Relaxed structures: HfSnS4

In HfSnS4, one Hf atom in 4 was replaced by Al, In or Bi. All runs used one cell of 24 atoms, in which the atoms and the lattice relaxed.

Al substituting for Hf in HfSnS4 (Imma), 1 in 4, relaxed in r2SCAN (VASP):
{"group": "P2/m", "cell": {"a": 7.111, "b": 7.4, "c": 10.453, "beta": 91.11}, "sites": [["Al", "1c", 0, 0, 0.5], ["Hf", "1b", 0, 0.5, 0], ["Hf", "1e", 0.5, 0.5, 0], ["Hf", "1g", 0.5, 0, 0.5], ["S", "2m", 0.0001, 0, 0.733], ["S", "2m", 0.4977, 0, 0.7456], ["S", "2n", 0.0045, 0.5, 0.2463], ["S", "2n", 0.4937, 0.5, 0.7529], ["S", "4o", 0.2406, 0.237, 0.4985], ["S", "4o", 0.25, 0.257, 0.9963], ["Sn", "4o", 0.2447, 0.2505, 0.7417]]}

Al substituting for Hf in HfSnS4 (Imma), 1 in 4, relaxed in PBEsol (GPAW):
{"group": "P2/m", "cell": {"a": 7.018, "b": 7.347, "c": 10.369, "beta": 91.04}, "sites": [["Al", "1c", 0, 0, 0.5], ["Hf", "1b", 0, 0.5, 0], ["Hf", "1e", 0.5, 0.5, 0], ["Hf", "1g", 0.5, 0, 0.5], ["S", "2m", 0.0035, 0, 0.2661], ["S", "2m", 0.498, 0, 0.253], ["S", "2n", 0.0082, 0.5, 0.2474], ["S", "2n", 0.4982, 0.5, 0.7516], ["S", "4o", 0.2404, 0.2403, 0.4958], ["S", "4o", 0.2501, 0.2536, 0.9986], ["Sn", "4o", 0.2454, 0.2505, 0.7412]]}

In substituting for Hf in HfSnS4 (Imma), 1 in 4, relaxed in r2SCAN (VASP):
{"group": "P2/m", "cell": {"a": 7.364, "b": 7.271, "c": 10.572, "beta": 90.58}, "sites": [["Hf", "1b", 0, 0.5, 0], ["Hf", "1c", 0, 0, 0.5], ["Hf", "1e", 0.5, 0.5, 0], ["In", "1g", 0.5, 0, 0.5], ["S", "2m", 0.0006, 0, 0.2556], ["S", "2m", 0.4875, 0, 0.7497], ["S", "2n", 0.0042, 0.5, 0.7556], ["S", "2n", 0.4913, 0.5, 0.757], ["S", "4o", 0.2427, 0.2491, 0.5043], ["S", "4o", 0.2494, 0.2584, 0.9983], ["Sn", "4o", 0.2471, 0.2485, 0.7482]]}

In substituting for Hf in HfSnS4 (Imma), 1 in 4, relaxed in PBEsol (GPAW):
{"group": "P2/m", "cell": {"a": 7.249, "b": 7.224, "c": 10.479, "beta": 90.76}, "sites": [["Hf", "1b", 0, 0.5, 0], ["Hf", "1c", 0, 0, 0.5], ["Hf", "1e", 0.5, 0.5, 0], ["In", "1g", 0.5, 0, 0.5], ["S", "2m", 0.0053, 0, 0.2544], ["S", "2m", 0.4914, 0, 0.7507], ["S", "2n", 0.0006, 0.5, 0.2459], ["S", "2n", 0.4957, 0.5, 0.7558], ["S", "4o", 0.2426, 0.2532, 0.5021], ["S", "4o", 0.2495, 0.2547, 0.0001], ["Sn", "4o", 0.2466, 0.2488, 0.7474]]}

Bi substituting for Hf in HfSnS4 (Imma), 1 in 4, relaxed in r2SCAN (VASP):
{"group": "P2/m", "cell": {"a": 7.421, "b": 7.347, "c": 10.586, "beta": 91.26}, "sites": [["Bi", "1g", 0.5, 0, 0.5], ["Hf", "1b", 0, 0.5, 0], ["Hf", "1c", 0, 0, 0.5], ["Hf", "1e", 0.5, 0.5, 0], ["S", "2m", 0.0003, 0, 0.7448], ["S", "2m", 0.4822, 0, 0.7602], ["S", "2n", 0.0023, 0.5, 0.756], ["S", "2n", 0.4847, 0.5, 0.7571], ["S", "4o", 0.2345, 0.2514, 0.5061], ["S", "4o", 0.2494, 0.2611, 0.9998], ["Sn", "4o", 0.242, 0.2494, 0.7536]]}

Bi substituting for Hf in HfSnS4 (Imma), 1 in 4, relaxed in PBEsol (GPAW):
{"group": "P2/m", "cell": {"a": 7.344, "b": 7.288, "c": 10.482, "beta": 91.26}, "sites": [["Bi", "1g", 0.5, 0, 0.5], ["Hf", "1b", 0, 0.5, 0], ["Hf", "1c", 0, 0, 0.5], ["Hf", "1e", 0.5, 0.5, 0], ["S", "2m", 0.0032, 0, 0.2537], ["S", "2m", 0.4855, 0, 0.7619], ["S", "2n", 0.001, 0.5, 0.2459], ["S", "2n", 0.4878, 0.5, 0.7555], ["S", "4o", 0.2345, 0.2543, 0.5038], ["S", "4o", 0.2496, 0.2582, 0.0021], ["Sn", "4o", 0.2419, 0.2494, 0.7533]]}
